Relaxed structures: CoIr2

Films of CoIr2 with (001) faces were cut to different thicknesses. Each has the bulk's composition, and bare surfaces. Indices refer to the conventional cell of the ordered crystal (C2/c). On the cubic axes of the simpler crystal in which Ir and Co aren't told apart, (001) is of the type {111}. The in-plane lattice was held at the bulk's, and all atoms relaxed.

CoIr2 (C2/c), spin-polarized, relaxed in PBEsol (VASP):
{"group": "C2/c", "cell": {"a": 4.549, "b": 7.836, "c": 4.584, "beta": 109.94}, "sites": [["Co", "4e", 0, 0.4169, 0.25], ["Ir", "4e", 0, 0.083, 0.25], ["Ir", "4e", 0, 0.2558, 0.75]]}

The (001) surface of CoIr2 (C2/c), 4.3 Å film, spin-polarized, relaxed in PBEsol (VASP):
6
Lattice="4.5306 0.0001 0 -2.2464 3.9344 0 0 0 15.1548" pbc="T T F"
Ir 0.771 1.256 6.53
Ir -1.489 2.622 6.531
Co 0.728 3.906 6.562
Ir 3.738 1.251 8.624
Ir 1.478 2.617 8.625
Co -0.726 3.902 8.593

The (001) surface of CoIr2 (C2/c), 6.5 Å film, spin-polarized, relaxed in PBEsol (VASP):
9
Lattice="4.5306 0.0001 0 -2.2464 3.9344 0 0 0 17.3095" pbc="T T F"
Ir 0.756 1.267 6.526
Ir 3.04 2.607 6.531
Co 0.737 3.893 6.567
Ir 3.761 1.269 8.655
Ir 1.476 2.596 8.655
Co -0.737 3.88 8.655
Co -0.017 2.594 10.743
Ir 2.242 1.232 10.779
Ir 2.273 3.88 10.784

The (001) surface of CoIr2 (C2/c), 8.6 Å film, spin-polarized, relaxed in PBEsol (VASP):
12
Lattice="4.5306 0.0001 0 -2.2464 3.9344 0 0 0 19.4643" pbc="T T F"
Ir 0.762 1.274 6.516
Ir -1.487 2.622 6.547
Co 0.742 3.912 6.56
Co -0.746 3.897 8.649
Ir 3.755 1.274 8.667
Ir 1.464 2.604 8.658
Ir 2.24 1.247 10.798
Co -0.037 2.559 10.815
Ir 2.284 3.852 10.807
Ir 0.702 1.248 12.948
Co 3.006 2.544 12.904
Ir 0.705 3.834 12.917

The (001) surface of CoIr2 (C2/c), 10.8 Å film, spin-polarized, relaxed in PBEsol (VASP):
15
Lattice="4.5306 0.0001 0 -2.2464 3.9344 0 0 0 21.619" pbc="T T F"
Ir 0.763 1.264 6.519
Ir 3.037 2.613 6.539
Co 0.744 3.909 6.557
Ir 1.466 2.6 8.646
Co -0.739 3.899 8.643
Ir 3.756 1.274 8.665
Ir 2.247 1.244 10.81
Co -0.014 2.557 10.81
Ir 2.278 3.856 10.81
Ir 0.682 1.251 12.973
Co 2.991 2.521 12.976
Ir 0.724 3.854 12.954
Co 3.718 1.228 15.062
Ir 1.494 2.524 15.1
Ir -0.796 3.814 15.08
